TlCr3F10 (Fm-3m)

The starting structure is that of TlBi3F10 (Fm-3m), with Bi replaced by Cr.

VASP relaxed the atoms and the lattice in PBE+U, with PBE PAW potentials (F, Cr_pv, Tl_d), a 520 eV cutoff, Gaussian smearing of 0.05 eV, U = 3.7 eV on Cr d and 4×4×4 k-points along the computed cell's own vectors. r2SCAN was run once at that geometry, with no U, from the same starting spins. Its potential for Cr has the 3p shell in the core. The spins are collinear and spin–orbit coupling is left out, so no moment has an orbital part. An atom's moment is the part within a sphere round it, so the atoms' moments needn't add up to the cell's. In a test, such moments on V to Ni lay typically 0.2 to 0.4 μB from measured ordered moments. In a test, a search of spin orders like the one below ended with antiparallel spins for three in four known antiferromagnets, and with parallel ones for seven in eight ferromagnets.

Computing times, on virtual CPUs of a shared server
Method | k-points | Work | Runs | Total CPU time
PBE+U (VASP) | 4×4×4 | 1 cell of 28 atoms, relaxed | 5 | 7.3 h
r2SCAN (VASP) | 4×4×4 | 1 cell of 28 atoms, fixed geometry | 1 | 69 min
A total includes any relaxation, mostly from another method's geometry, and further runs for band edges, spin states, other properties or references, whose cells and meshes can differ.

A machine-learned potential finds that the relaxed structure, once disturbed, distorts and gains about 251 meV per atom or more. The PBE+U formation energy is against the pure elements, each relaxed by the same method but with no U on Cr. It includes the fitted corrections of Wang et al. (2021) that the Materials Project uses: −0.462 eV for each F and −1.999 eV for each Cr. In a test on known compounds, such values lay typically 0.05 eV per atom from measured enthalpies, and over 0.18 in one case of ten. It doesn't show whether the crystal is stable against other compounds.

The crystal is cubic (Fm-3m). Its 28-atom cell in JSON:
{"lattice_angstrom": [[0.0, 5.4546, 5.4546], [5.4546, 0.0, 5.4546], [5.4546, 5.4546, 0.0]], "species": ["F", "F", "F", "F", "F", "F", "F", "F", "F", "F", "F", "F", "F", "F", "F", "F", "F", "F", "F", "F", "Cr", "Cr", "Cr", "Cr", "Cr", "Cr", "Tl", "Tl"], "fractional": [[0.8241, 0.5, 0.5], [0.1759, 0.5, 0.5], [0.5, 0.8241, 0.1759], [0.5, 0.1759, 0.8241], [0.5, 0.8241, 0.5], [0.1759, 0.5, 0.8241], [0.5, 0.1759, 0.5], [0.8241, 0.5, 0.1759], [0.5, 0.5, 0.8241], [0.5, 0.5, 0.1759], [0.1759, 0.8241, 0.5], [0.8241, 0.1759, 0.5], [0.1086, 0.1086, 0.1086], [0.8914, 0.8914, 0.8914], [0.1086, 0.1086, 0.6742], [0.1086, 0.6742, 0.1086], [0.8914, 0.8914, 0.3258], [0.8914, 0.3258, 0.8914], [0.6742, 0.1086, 0.1086], [0.3258, 0.8914, 0.8914], [0.7608, 0.2392, 0.2392], [0.2392, 0.7608, 0.7608], [0.2392, 0.7608, 0.2392], [0.7608, 0.2392, 0.7608], [0.2392, 0.2392, 0.7608], [0.7608, 0.7608, 0.2392], [0.25, 0.25, 0.25], [0.75, 0.75, 0.75]]}

Spin moments in μB, in the same order of atoms:
PBE+U: −0.01 −0.01 −0.01 −0.01 −0.01 −0.01 −0.01 −0.01 −0.01 −0.01 −0.01 −0.01 −0.03 −0.03 −0.03 −0.03 −0.03 −0.03 −0.03 −0.03 3.00 3.00 3.00 3.00 3.00 3.00 −0.01 −0.01
r2SCAN: −0.05 −0.05 −0.05 −0.05 −0.05 −0.05 −0.05 −0.05 −0.05 −0.05 −0.05 −0.05 −0.02 −0.02 −0.02 −0.02 −0.02 −0.02 −0.02 −0.02 3.06 3.06 3.06 3.06 3.06 3.06 −0.02 −0.02

Property | Method and value
Net spin moment of the 28-atom cell | PBE+U gives 18.00 μB, r2SCAN gives 17.99 μB
Formation energy | PBE+U gives −2.489 eV/atom
Volume | PBE+U gives 11.59 Å³ per atom

In PBE+U the state given has parallel spins, and a gap at the computed k-points. Its spins started with sizes of 4 μB on Cr. The crystal was first relaxed from a start with parallel spins, and two other patterns of signs were then tried at that geometry. The first state is the one given. The nearest other had antiparallel spins that don't cancel, with a net moment of 12.00 μB for this cell, and lay 12 meV per atom of Cr above it. An order that wasn't tried may lie lower. The relaxation kept the symmetry of the atoms and their starting spins. Any distortions of under 0.02 Å were then averaged out.